Relaxed structures: SnS

A uniaxial stress strained SnS along [001]. Positive strain is tensile. The atoms and the rest of the lattice relaxed, so that the only stress is the imposed one.

SnS (Cmcm), -1.6% uniaxial strain along [001], relaxed in rev-vdW-DF2 (VASP):
{"group": "Cmcm", "cell": {"a": 4.118, "b": 11.54, "c": 4.036}, "sites": [["S", "4c", 0, 0.3509, 0.75], ["Sn", "4c", 0, 0.125, 0.75]]}

SnS (Cmcm), -0.8% uniaxial strain along [001], relaxed in rev-vdW-DF2 (VASP):
{"group": "Cmcm", "cell": {"a": 4.102, "b": 11.528, "c": 4.068}, "sites": [["S", "4c", 0, 0.3511, 0.75], ["Sn", "4c", 0, 0.125, 0.75]]}

SnS (Cmcm), +0.8% uniaxial strain along [001], relaxed in rev-vdW-DF2 (VASP):
{"group": "Cmcm", "cell": {"a": 4.071, "b": 11.505, "c": 4.134}, "sites": [["S", "4c", 0, 0.3515, 0.25], ["Sn", "4c", 0, 0.1253, 0.25]]}

SnS (Cmcm), +1.6% uniaxial strain along [001], relaxed in rev-vdW-DF2 (VASP):
{"group": "Cmcm", "cell": {"a": 4.056, "b": 11.492, "c": 4.167}, "sites": [["S", "4c", 0, 0.3518, 0.25], ["Sn", "4c", 0, 0.1254, 0.25]]}

SnS (Cmcm), +1.6% uniaxial strain along [001], other dimensions held, relaxed in rev-vdW-DF2 (VASP):
{"group": "Cmcm", "cell": {"a": 4.086, "b": 11.516, "c": 4.167}, "sites": [["S", "4c", 0, 0.3518, 0.25], ["Sn", "4c", 0, 0.1261, 0.25]]}
